Relaxed structures: WMo3Se8

Biaxial strain was applied to WMo3Se8 in the (010) plane. Positive strain is tensile. Indices refer to the conventional cell of the ordered crystal (Pmm2). On the hexagonal axes of the simpler crystal in which Mo and W aren't told apart, (010) is of the type {0001}. The atoms and the rest of the lattice relaxed, so that the only stress is the imposed one.

WMo3Se8 (Pmm2), -1.2% biaxial strain in the (010) plane, relaxed in rev-vdW-DF2 (Quantum ESPRESSO):
{"group": "Pmm2", "cell": {"a": 3.263, "b": 13.154, "c": 5.652}, "sites": [["Mo", "1a", 0, 0, 0.6667], ["Mo", "1b", 0, 0.5, 0.3325], ["Mo", "1c", 0.5, 0, 0.1667], ["Se", "2g", 0, 0.1283, 0.3333], ["Se", "2g", 0, 0.3713, 0.6662], ["Se", "2h", 0.5, 0.1283, 0.8334], ["Se", "2h", 0.5, 0.3712, 0.167], ["W", "1d", 0.5, 0.5, 0.8342]]}

WMo3Se8 (Pmm2), -2.4% biaxial strain in the (010) plane, relaxed in rev-vdW-DF2 (Quantum ESPRESSO):
{"group": "Pmm2", "cell": {"a": 3.223, "b": 13.226, "c": 5.583}, "sites": [["Mo", "1a", 0, 0, 0.6667], ["Mo", "1b", 0, 0.5, 0.3326], ["Mo", "1c", 0.5, 0, 0.1666], ["Se", "2g", 0, 0.1287, 0.3333], ["Se", "2g", 0, 0.3709, 0.6661], ["Se", "2h", 0.5, 0.1287, 0.8334], ["Se", "2h", 0.5, 0.3708, 0.1672], ["W", "1d", 0.5, 0.5, 0.8342]]}

WMo3Se8 (Pmm2), -3.6% biaxial strain in the (010) plane, relaxed in rev-vdW-DF2 (Quantum ESPRESSO):
{"group": "Pmm2", "cell": {"a": 3.183, "b": 13.315, "c": 5.515}, "sites": [["Mo", "1a", 0, 0, 0.6666], ["Mo", "1b", 0, 0.5, 0.3327], ["Mo", "1c", 0.5, 0, 0.1666], ["Se", "2g", 0, 0.129, 0.3333], ["Se", "2g", 0, 0.3705, 0.666], ["Se", "2h", 0.5, 0.129, 0.8333], ["Se", "2h", 0.5, 0.3705, 0.1674], ["W", "1d", 0.5, 0.5, 0.8341]]}

WMo3Se8 (Pmm2), -3.6% biaxial strain in the (010) plane, other dimensions held, relaxed in rev-vdW-DF2 (Quantum ESPRESSO):
{"group": "Pmm2", "cell": {"a": 3.183, "b": 13.076, "c": 5.515}, "sites": [["Mo", "1a", 0, 0, 0.6666], ["Mo", "1b", 0, 0.5, 0.3327], ["Mo", "1c", 0.5, 0, 0.1666], ["Se", "2g", 0, 0.1311, 0.3333], ["Se", "2g", 0, 0.3684, 0.666], ["Se", "2h", 0.5, 0.1312, 0.8333], ["Se", "2h", 0.5, 0.3684, 0.1674], ["W", "1d", 0.5, 0.5, 0.8342]]}
